MnCoF4 (Cmm2)

The starting structure is that of MnF2 (P4_2/mnm), with half of the Mn replaced by Co in one ordered arrangement.

How was it computed?
We optimised the atoms and lattice with plane-wave PBE in VASP, keeping the symmetry. We then ran revPBE (GPAW) on the result. For comparison we relaxed it with the machine-learned potential MACE-MPA-0.

Computing times, on virtual CPUs of a shared server
Method | k-points | One run
PBE (VASP) | 5×5×5 | not given
revPBE (GPAW) | 5×5×5 | 5.1 min on 4 CPUs
MACE-MPA-0 | n/a | under 1 s on 1 CPU
One run is the wall time to compute the 12-atom cell from scratch, at fixed geometry with those k-points, plus any analysis of its bands, orbitals and charges, which differs between methods.

The relaxed crystal lies within 0.1 Å of the higher symmetry Cmmm. In a test of crystals so near a higher symmetry, about one in twenty had stopped over 1 meV per atom short of its minimum. The formation energy's elemental references include antiferromagnetic fcc Mn. Bulk MnCoF4 was computed with one antiparallel order, which can lower its symmetry. At its relaxed geometry under PBE, the parallel order ends about 45 meV per magnetic atom higher, and no other order was tried.

Where are the atoms?
The crystal is orthorhombic (Cmm2). Its 12-atom cell in extended XYZ format, in Å:
12
Lattice="3.4179 -3.2752 3.4153 -3.4179 -3.2752 -3.4153 3.4179 3.2752 -3.4153" pbc="T T T"
F 1.3 -0.009 -3.415
F 3.418 1.631 -2.038
F 2.118 -3.284 0
F 0 -1.645 -1.378
F 4.718 -0.009 0
F 3.418 -1.645 -2.038
F 2.118 -0.009 0
F 0 -4.92 -1.378
Mn 0 -6.533 0
Mn 0 -3.257 0
Co 0 -1.624 -3.415
Co 3.418 -1.624 0

What does the calculation predict?
Property | Method and value
Band gap (eV) | PBE gives 0.65, revPBE gives 0.77
Formation energy (eV/atom) | PBE gives −2.054
Volume per atom (Å³) | PBE gives 12.74, MACE-MPA-0 gives 13.32
Bulk modulus (GPa) | MACE-MPA-0 gives 86

In PBE the gap is direct; the valence edge is mainly Co d and Mn d; the conduction edge is mainly Co d. Local-orbital LDA in the program CP2K has no result, as it didn't converge within the allowed steps.

What is known of its stability?
At 0 K, MACE-MPA-0 finds no imaginary vibration at the zone centre.